RbTlBa2Br6 (R3)

RbTlBa2Br6 was derived from KTlPb2Br6 (R3) by replacing Pb by Ba, then replacing K by Rb.

We optimised the atoms and lattice with plane-wave r2SCAN in our DFT code, keeping the symmetry. We then ran the hybrid HSE06 (VASP) on the result. For comparison we relaxed it with PBEsol (our DFT code).

Computing times, on virtual CPUs of a shared AMD EPYC server
Method | k-points | One run
r2SCAN (our DFT code) | 4×4×4 | 70 s on 1 CPU
PBEsol (our DFT code) | 4×4×4 | 26 s on 1 CPU
LAK (VASP) | 4×4×4 | not given
r2SCAN-L (VASP) | 4×4×4 | not given
SOGGA11-X (VASP) | 2×2×2 | not given
HSE06 (VASP) | 2×2×2 | not given
HSE06+BSE (VASP) | 3×3×3 | not given
One run is the wall time to compute the 10-atom cell from scratch, at fixed geometry with those k-points, plus any analysis of its bands, orbitals and charges, which differs between methods. The time of a method with +BSE in its name includes its semilocal bands and screening, but not the run whose gap it borrows.

Spin-orbit coupling is left out of the properties listed below, though the crystal holds Tl. The formation energy's elemental references include the Br2 molecule.

data_RbTlBa2Br6
_symmetry_space_group_name_H-M 'R3'
_symmetry_Int_Tables_number 146
_cell_length_a 8.449
_cell_length_b 8.449
_cell_length_c 21.423
_cell_angle_alpha 90
_cell_angle_beta 90
_cell_angle_gamma 120
loop_
_atom_site_label
_atom_site_fract_x
_atom_site_fract_y
_atom_site_fract_z
Rb1 0 0 0.0002
Br1 0.3615 0.308 0.2166
Br2 0.033 0.3975 0.052
Tl1 0 0 0.4943
Ba1 0 0 0.284
Ba2 0 0 0.786

Rb has 6 Br at 3.41 to 3.52 Å; Ba has 6 Br at 3.20 to 3.25 Å; Tl has 6 Br at 3.36 to 3.37 Å.

Property | r2SCAN | HSE06 | PBEsol
Band gap (eV) | 4.75 | 5.25 | 4.26
Formation energy (eV/atom) | −2.176 | n/a | −1.936
Volume per atom (Å³) | 44.15 | n/a | 42.24
Mean static permittivity | 6.9 | n/a | 7.3
Bulk modulus (GPa) | n/a | n/a | 16
Harmonic-mean electron mass (m_e) | 1.184 | n/a | 1.249

In r2SCAN the gap is direct; the valence edge is mainly Br p and Tl s. SOGGA11-X typically makes a semiconductor's gap 1.6 eV too wide. The hybrid SOGGA11-X in the program VASP disagrees on the band gap, giving 6.62 eV. Excitons were added by the Bethe-Salpeter equation (HSE06+BSE, in VASP), on PBEsol bands moved rigidly to the gap of HSE06. In tests, such excitons' binding energies lay up to 35% above those of published calculations. The ions are held still. In a polar crystal their screening weakens the real binding, at times severalfold if it is well under 1 eV. The equation's k-mesh and limited bands can put its refractive index 5% off, or 10% near the absorption edge. HSE06's gap is often 1 to 3 eV too narrow in a wide-gap crystal, and about 1 eV in a thin film, which puts the excitons too low by as much, and an index up to 15% too high. In HSE06+BSE, the lowest direct exciton's binding energy is 1.06 eV, the lowest bright exciton's energy is 4.20 eV and the mean refractive index at 589 nm is 1.98. The binding energy counts from the smallest direct gap, and that exciton is bright.

At 0 K, r2SCAN finds no imaginary vibration at the zone centre.